Relaxed structures: Co2FeAl

The Al and Fe atoms of Co2FeAl were arranged in different patterns on the sites that they share. All patterns used one cell of 16 atoms with 8 of these sites, and the atoms and the lattice relaxed.

Co2FeAl (Cmmm), Cmmm order with 50% unlike pairs, spin-polarized, relaxed in PBEsol (Quantum ESPRESSO):
{"group": "Cmmm", "cell": {"a": 5.593, "b": 11.258, "c": 2.84}, "sites": [["Al", "4i", 0, 0.1249, 0], ["Co", "4f", 0.25, 0.25, 0.5], ["Co", "4h", 0.2391, 0.5, 0.5], ["Fe", "4i", 0, 0.3737, 0]]}

Co2FeAl (Cmmm), spin-polarized, relaxed in PBEsol (Quantum ESPRESSO):
{"group": "Cmmm", "cell": {"a": 5.57, "b": 5.575, "c": 2.869}, "sites": [["Al", "2b", 0, 0.5, 0], ["Co", "4f", 0.25, 0.25, 0.5], ["Fe", "2a", 0, 0, 0]]}
